Crystal record: ScCu3In2O6 (C2/m)

The starting structure is that of CuInO2 (R-3m), with 1/3 of the In replaced by Sc in one ordered arrangement.

The geometry is from PBEsol (VASP, 520 eV cutoff) under symmetry constraints. Single-point runs followed with local-orbital PBE+U (GPAW; U = 5.0 eV on Cu 3d). Values from the machine-learned potential MACE-MPA-0 follow a separate relaxation.

Computing times, on virtual CPUs of a shared server
Method | k-points | One run
PBEsol (VASP) | 5×5×5 | not given
PBE+U (GPAW) | 5×5×5 | 17 min on 2 CPUs
MACE-MPA-0 | n/a | under 1 s on 1 CPU
One run is the wall time to compute the 12-atom cell from scratch, at fixed geometry with those k-points, plus any analysis of its bands, orbitals and charges, which differs between methods.

Property | PBEsol | PBE+U | MACE-MPA-0
Band gap (eV) | 1.09 | 1.24 | n/a
Formation energy (eV/atom) | −1.582 | n/a | −1.666
Volume per atom (Å³) | 13.38 | n/a | 14.03
Bulk modulus (GPa) | 137 | n/a | 120
Harmonic-mean electron mass (m_e) | 0.624 | n/a | n/a
Shear modulus (GPa) | 37 | n/a | 34
Highest TO phonon at Γ (cm⁻¹) | 665 | n/a | 615

In PBEsol the gap is nearly direct; the valence edge is mainly Cu d.

At 0 K, PBEsol finds no imaginary vibration at the zone centre.

Monoclinic, C2/m (No. 12), with a = 5.684 Å, b = 9.848 Å, c = 6.038 Å, β = 108.2°
O 4i (0.114, 0, 0.317), 8j (0.102, 0.337, 0.318)
Sc 2d (0, 1/2, 1/2)
Cu 2a (0, 0, 0), 4g (0, 0.338, 0)
In 4h (0, 0.167, 1/2)

Sc has 6 O at 2.13 Å; In has 6 O at 2.18 to 2.19 Å.